Relaxed structures: TaNbFe2B2

In TaNbFe2B2, one Fe atom in 10 (next to 1 B, 4 Fe, 1 Nb and 4 Ta) was replaced by Co, Cu or Ru. All runs used one cell of 30 atoms, in which the atoms and the lattice relaxed.

TaNbFe2B2 (Amm2), spin-polarized, relaxed in r2SCAN:
{"group": "Amm2", "cell": {"a": 3.071, "b": 3.224, "c": 13.937}, "sites": [["B", "2a", 0, 0, 0.6289], ["B", "2b", 0.5, 0, 0.5599], ["Fe", "2a", 0, 0, 0.8002], ["Fe", "2b", 0.5, 0, 0.391], ["Nb", "2b", 0.5, 0, 0.1885], ["Ta", "2a", 0, 0, 0.001]]}

TaNbFe2B2 (Amm2), spin-polarized, relaxed in PBEsol:
{"group": "Amm2", "cell": {"a": 3.056, "b": 3.191, "c": 13.725}, "sites": [["B", "2a", 0, 0, 0.3702], ["B", "2b", 0.5, 0, 0.4405], ["Fe", "2a", 0, 0, 0.2], ["Fe", "2b", 0.5, 0, 0.6093], ["Nb", "2b", 0.5, 0, 0.8099], ["Ta", "2a", 0, 0, 0.0006]]}

TaNbFe2B2 (Amm2), spin-polarized, relaxed in HSE06:
{"group": "Amm2", "cell": {"a": 3.068, "b": 3.236, "c": 14.068}, "sites": [["B", "2a", 0, 0, 0.6285], ["B", "2b", 0.5, 0, 0.5607], ["Fe", "2a", 0, 0, 0.7999], ["Fe", "2b", 0.5, 0, 0.3909], ["Nb", "2b", 0.5, 0, 0.1866], ["Ta", "2a", 0, 0, 0.0028]]}

Co substituting for Fe (next to 1 B, 4 Fe, 1 Nb and 4 Ta) in TaNbFe2B2 (Amm2), 1 in 10, spin-polarized, relaxed in r2SCAN:
30
Lattice="6.1481 3.221 0 3.0737 -6.4414 0 -3.074 -1.6105 -6.9575" pbc="T T T"
Co 1.537 -6.441 -5.446
Fe 1.535 -3.221 -5.44
Fe 4.611 -3.224 -5.439
Fe 1.537 0.004 -5.439
Fe 4.612 0 -5.44
Fe 0.003 -4.838 -4.184
Fe 3.07 -4.834 -4.185
Fe 6.152 -4.828 -4.185
Fe -0.003 -1.603 -4.184
Fe 3.074 -1.61 -4.18
Nb 1.537 -3.221 -2.62
Nb 4.61 -3.219 -2.623
Nb 7.685 -3.22 -2.612
Nb 1.537 -0.002 -2.623
Nb 4.611 0.001 -2.62
B 3.074 -4.831 -1.792
B 0 -1.61 -1.791
B 3.074 -1.61 -1.79
B 6.148 -1.61 -1.791
B 3.074 1.61 -1.792
B 4.611 -4.831 -0.84
B 1.537 -1.611 -0.832
B 4.611 -1.61 -0.832
B 7.686 -1.61 -0.831
B 4.61 1.61 -0.831
Ta 3.073 -3.219 -0.013
Ta 6.147 -3.219 -0.012
Ta 0.001 -0.001 -0.012
Ta 3.074 -0.001 -0.013
Ta 6.148 0 -0.012

Co substituting for Fe (next to 1 B, 4 Fe, 1 Nb and 4 Ta) in TaNbFe2B2 (Amm2), 1 in 10, spin-polarized, relaxed in PBEsol:
30
Lattice="6.1116 3.1951 0 3.0565 -6.3915 0 -3.0558 -1.5975 -6.8487" pbc="T T T"
Ta -0.001 -4.792 -6.84
Ta 3.057 -4.791 -6.841
Ta 0.001 -1.599 -6.84
Ta 3.056 -1.598 -6.841
Ta 3.055 1.595 -6.841
Fe 1.528 -3.196 -5.351
Fe 4.587 -3.198 -5.351
Fe 1.525 0.002 -5.351
Fe 4.584 0 -5.351
Co 1.529 -6.391 -5.346
Fe 3.06 -4.787 -4.112
Fe 0.006 -1.6 -4.112
Fe 3.056 -1.598 -4.11
Fe 6.106 -1.596 -4.112
Fe 3.052 1.591 -4.112
Nb 1.529 -3.196 -2.602
Nb 4.584 -3.195 -2.604
Nb 7.64 -3.196 -2.608
Nb 1.529 -0.001 -2.604
Nb 4.583 0 -2.602
B 3.057 -4.794 -1.778
B 6.112 -4.793 -1.778
B -0.001 -1.597 -1.778
B 3.056 -1.598 -1.775
B 6.113 -1.599 -1.778
B 4.584 -4.794 -0.814
B 1.528 -1.598 -0.813
B 4.584 -1.598 -0.813
B 7.641 -1.599 -0.814
B 4.583 1.598 -0.814

Co substituting for Fe (next to 1 B, 4 Fe, 1 Nb and 4 Ta) in TaNbFe2B2 (Amm2), 1 in 10, spin-polarized, relaxed in HSE06:
30
Lattice="6.1481 3.2316 0 3.0727 -6.4606 0 -3.074 -1.6158 -7.0255" pbc="T T T"
Co 1.536 -6.461 -5.52
Fe 1.534 -3.23 -5.496
Fe 4.605 -3.233 -5.495
Fe 1.542 0.003 -5.495
Fe 4.613 0.001 -5.496
Fe 0.009 -4.854 -4.22
Fe 3.066 -4.853 -4.222
Fe 6.154 -4.837 -4.222
Fe -0.01 -1.607 -4.22
Fe 3.073 -1.615 -4.213
Nb 1.54 -3.236 -2.615
Nb 4.616 -3.224 -2.622
Nb 7.684 -3.229 -2.61
Nb 1.531 -0.006 -2.622
Nb 4.607 0.007 -2.615
B 3.073 -4.845 -1.807
B 0 -1.616 -1.801
B 3.073 -1.615 -1.803
B 6.147 -1.614 -1.801
B 3.074 1.615 -1.807
B 4.61 -4.845 -0.866
B 1.537 -1.617 -0.849
B 4.61 -1.612 -0.849
B 7.685 -1.613 -0.846
B 4.61 1.615 -0.846
Ta 3.072 -6.46 -0.034
Ta 3.076 -3.228 -0.036
Ta 6.148 -3.23 -0.034
Ta 3.071 -0.001 -0.036
Ta 6.148 0.001 -0.033

Cu substituting for Fe (next to 1 B, 4 Fe, 1 Nb and 4 Ta) in TaNbFe2B2 (Amm2), 1 in 10, spin-polarized, relaxed in r2SCAN:
30
Lattice="6.1511 3.2296 0 3.0753 -6.4587 0 -3.0756 -1.6148 -6.9475" pbc="T T T"
Cu 1.538 -6.459 -5.389
Fe 1.543 -3.227 -5.435
Fe 4.627 -3.226 -5.435
Fe 1.524 -0.003 -5.435
Fe 4.608 -0.003 -5.435
Fe -0.016 -4.819 -4.175
Fe 3.092 -4.814 -4.18
Fe 0.016 -1.64 -4.175
Fe 3.075 -1.615 -4.173
Fe 3.059 1.585 -4.18
Nb 1.542 -3.232 -2.614
Nb 4.618 -3.225 -2.624
Nb 7.689 -3.229 -2.622
Nb 1.533 -0.005 -2.624
Nb 4.609 0.003 -2.614
B 3.079 -4.844 -1.791
B 6.147 -4.844 -1.791
B -0.002 -1.616 -1.789
B 3.075 -1.615 -1.787
B 6.153 -1.613 -1.789
B 4.613 -4.844 -0.854
B 1.537 -1.616 -0.83
B 4.614 -1.613 -0.83
B 7.693 -1.616 -0.83
B 4.61 1.616 -0.83
Ta 3.075 -3.222 -0.012
Ta 6.155 -3.221 -0.013
Ta 3.076 -0.007 -0.012
Ta 6.151 0 -0.014
Ta 6.147 3.221 -0.013

Cu substituting for Fe (next to 1 B, 4 Fe, 1 Nb and 4 Ta) in TaNbFe2B2 (Amm2), 1 in 10, spin-polarized, relaxed in PBEsol:
30
Lattice="6.1137 3.2026 0 3.0572 -6.4059 0 -3.0568 -1.6013 -6.8412" pbc="T T T"
Ta -0.004 -4.795 -6.831
Ta 3.063 -4.793 -6.833
Ta 0.004 -1.611 -6.831
Ta 3.057 -1.602 -6.836
Ta 3.051 1.59 -6.833
Cu 1.529 -6.406 -5.3
Fe 1.537 -3.201 -5.346
Fe 4.6 -3.195 -5.347
Fe 1.514 -0.008 -5.347
Fe 4.577 -0.002 -5.346
Fe 3.077 -4.77 -4.111
Fe 0.019 -1.633 -4.107
Fe 3.057 -1.602 -4.105
Fe 6.095 -1.571 -4.107
Fe 3.037 1.567 -4.111
Nb 1.532 -3.204 -2.598
Nb 4.589 -3.201 -2.607
Nb 7.642 -3.203 -2.607
Nb 1.525 -0.002 -2.607
Nb 4.582 0.001 -2.598
B 3.06 -4.805 -1.776
B 6.111 -4.804 -1.776
B -0.002 -1.603 -1.776
B 3.057 -1.602 -1.774
B 6.116 -1.601 -1.776
B 4.586 -4.805 -0.837
B 1.528 -1.603 -0.81
B 4.586 -1.6 -0.81
B 7.646 -1.603 -0.811
B 4.582 1.603 -0.811

Cu substituting for Fe (next to 1 B, 4 Fe, 1 Nb and 4 Ta) in TaNbFe2B2 (Amm2), 1 in 10, spin-polarized, relaxed in HSE06:
30
Lattice="6.1542 3.2408 0 3.0756 -6.4788 0 -3.0771 -1.6204 -7.02" pbc="T T T"
Cu 1.537 -6.479 -5.476
Fe 1.541 -3.243 -5.497
Fe 4.625 -3.237 -5.495
Fe 1.528 -0.001 -5.495
Fe 4.612 0.004 -5.497
Fe -0.008 -4.843 -4.209
Fe 3.086 -4.843 -4.213
Fe 0.006 -1.636 -4.209
Fe 3.076 -1.619 -4.21
Fe 3.067 1.604 -4.213
Nb 1.546 -3.25 -2.609
Nb 4.627 -3.229 -2.622
Nb 7.691 -3.238 -2.625
Nb 1.526 -0.01 -2.622
Nb 4.607 0.012 -2.609
B 3.079 -4.86 -1.805
B 6.149 -4.857 -1.805
B -0.001 -1.62 -1.8
B 3.076 -1.619 -1.802
B 6.154 -1.618 -1.8
B 4.614 -4.859 -0.873
B 1.537 -1.623 -0.849
B 4.616 -1.615 -0.849
B 7.696 -1.62 -0.847
B 4.612 1.622 -0.847
Ta 3.078 -3.231 -0.04
Ta 6.16 -3.233 -0.038
Ta -0.007 -0.005 -0.038
Ta 3.075 -0.008 -0.04
Ta 6.154 0.001 -0.038

Ru substituting for Fe (next to 1 B, 4 Fe, 1 Nb and 4 Ta) in TaNbFe2B2 (Amm2), 1 in 10, spin-polarized, relaxed in r2SCAN:
30
Lattice="6.1551 3.2248 0 3.0771 -6.4488 0 -3.0775 -1.6124 -7.0081" pbc="T T T"
Ru 1.538 -6.449 -5.486
Fe 1.542 -3.225 -5.482
Fe 4.617 -3.221 -5.481
Fe 1.537 -0.003 -5.481
Fe 4.612 0.001 -5.482
Fe 3.107 -4.803 -4.196
Fe 0.028 -1.645 -4.193
Fe 3.077 -1.612 -4.208
Fe 6.127 -1.579 -4.193
Fe 3.048 1.579 -4.196
Nb 1.543 -3.223 -2.633
Nb 4.621 -3.217 -2.635
Nb 7.693 -3.224 -2.637
Nb 1.533 -0.007 -2.635
Nb 4.612 -0.001 -2.633
B 3.077 -4.835 -1.81
B -0.003 -1.615 -1.803
B 3.077 -1.612 -1.803
B 6.157 -1.609 -1.803
B 3.078 1.611 -1.81
B 4.616 -4.836 -0.865
B 1.536 -1.612 -0.841
B 4.619 -1.612 -0.841
B 7.697 -1.61 -0.844
B 4.613 1.611 -0.844
Ta 3.072 -6.45 -0.022
Ta 3.075 -3.221 -0.023
Ta 6.159 -3.223 -0.022
Ta 3.079 -0.003 -0.023
Ta 6.155 0 -0.017

Ru substituting for Fe (next to 1 B, 4 Fe, 1 Nb and 4 Ta) in TaNbFe2B2 (Amm2), 1 in 10, spin-polarized, relaxed in PBEsol:
30
Lattice="6.1234 3.1982 0 3.0624 -6.3977 0 -3.0617 -1.5991 -6.8985" pbc="T T T"
Ta 3.062 -1.6 -6.892
Ru 1.531 -6.398 -5.374
Fe 1.539 -3.202 -5.392
Fe 4.599 -3.195 -5.391
Fe 1.525 -0.004 -5.391
Fe 4.585 0.003 -5.392
Fe 3.1 -4.748 -4.125
Fe 0.035 -1.648 -4.123
Fe 3.062 -1.6 -4.138
Fe 6.089 -1.552 -4.123
Fe 3.024 1.549 -4.125
Nb 1.535 -3.199 -2.615
Nb 4.6 -3.19 -2.62
Nb 7.655 -3.199 -2.616
Nb 1.524 -0.009 -2.62
Nb 4.589 0 -2.615
B 3.063 -4.798 -1.797
B -0.004 -1.604 -1.788
B 3.062 -1.6 -1.791
B 6.127 -1.595 -1.788
B 3.06 1.599 -1.797
B 4.593 -4.798 -0.848
B 1.527 -1.6 -0.823
B 4.597 -1.6 -0.823
B 7.658 -1.597 -0.824
B 4.589 1.596 -0.824
Ta 3.06 -3.194 -0.005
Ta 6.131 -3.197 -0.003
Ta 9.179 -3.202 -0.003
Ta 3.064 -0.006 -0.005

Ru substituting for Fe (next to 1 B, 4 Fe, 1 Nb and 4 Ta) in TaNbFe2B2 (Amm2), 1 in 10, spin-polarized, relaxed in HSE06:
30
Lattice="6.1399 3.2387 0 3.0706 -6.4787 0 -3.0699 -1.6194 -7.0685" pbc="T T T"
Ru 1.536 -6.479 -5.559
Fe 1.536 -3.234 -5.529
Fe 4.595 -3.241 -5.524
Fe 1.545 0.002 -5.524
Fe 4.605 -0.006 -5.529
Fe 3.089 -4.837 -4.231
Fe 0.018 -1.637 -4.23
Fe 3.07 -1.62 -4.238
Fe 6.123 -1.603 -4.23
Fe 3.052 1.597 -4.231
Nb 1.54 -3.24 -2.63
Nb 4.611 -3.234 -2.624
Nb 7.675 -3.24 -2.639
Nb 1.529 -0.006 -2.624
Nb 4.6 0 -2.63
B 3.069 -4.857 -1.82
B -0.001 -1.622 -1.815
B 3.07 -1.62 -1.815
B 6.142 -1.617 -1.815
B 3.072 1.617 -1.82
B 4.605 -4.859 -0.874
B 1.532 -1.619 -0.858
B 4.608 -1.621 -0.858
B 7.678 -1.619 -0.863
B 4.602 1.618 -0.863
Ta 3.068 -6.477 -0.044
Ta 3.069 -3.242 -0.042
Ta 6.143 -3.242 -0.044
Ta 3.071 0.002 -0.042
Ta 6.14 0 -0.044
